Relaxed structures: CoNiSi2

Films of CoNiSi2 with (100) faces were cut to different thicknesses. Each has the bulk's composition, and bare surfaces. The in-plane lattice was held at the bulk's, and all atoms relaxed.

The (100) surface of CoNiSi2 (P21), 4.5 Å film, relaxed in PBE (VASP):
8
Lattice="4.4659 0 0 0 4.4685 0 0 0 16.6416" pbc="T T F"
Si 0.424 0.522 6.91
Ni 4.021 2.723 6.977
Si 1.796 2.721 7.43
Co 2.691 0.479 7.613
Co 0.458 4.013 9.029
Si 4.029 1.771 9.212
Ni 1.788 1.768 9.665
Si 2.657 3.969 9.731

The (100) surface of CoNiSi2 (P21), 8.9 Å film, relaxed in PBE (VASP):
16
Lattice="4.4659 0 0 0 4.4685 0 0 0 21.1003" pbc="T T F"
Si 0.541 0.822 6.588
Co 2.772 0.694 6.785
Si 1.861 3.031 6.988
Ni 4.009 2.905 7.798
Si 3.72 0.67 8.787
Ni 1.515 1.643 8.839
Si 2.862 3.004 10.094
Co 0.583 3.809 10.157
Co 2.816 0.706 10.943
Si 0.629 1.511 11.006
Ni 3.748 2.872 12.261
Si 1.487 3.845 12.313
Ni 1.776 1.609 13.302
Si 4.094 1.484 14.112
Co 0.539 3.821 14.316
Si 2.774 3.692 14.512

The (100) surface of CoNiSi2 (P21), 13.4 Å film, relaxed in PBE (VASP):
24
Lattice="4.4659 0 0 0 4.4685 0 0 0 25.559" pbc="T T F"
Si 0.56 0.861 6.513
Co 2.789 0.688 6.776
Si 1.882 3.023 6.946
Ni 4.013 2.875 7.827
Si 3.776 0.65 8.757
Ni 1.583 1.634 8.832
Si 2.892 3.008 10.069
Co 0.608 3.82 10.177
Si 0.641 1.56 10.93
Co 2.839 0.683 11.05
Ni 3.744 2.894 12.324
Si 1.469 3.822 12.346
Si 3.702 0.716 13.213
Ni 1.511 1.643 13.235
Co 0.606 3.855 14.509
Si 2.874 2.978 14.629
Co 2.841 0.717 15.382
Si 0.659 1.53 15.49
Ni 3.816 2.904 16.727
Si 1.543 3.887 16.802
Ni 1.78 1.662 17.732
Si 4.115 1.514 18.613
Co 0.556 3.85 18.783
Si 2.793 3.676 19.046
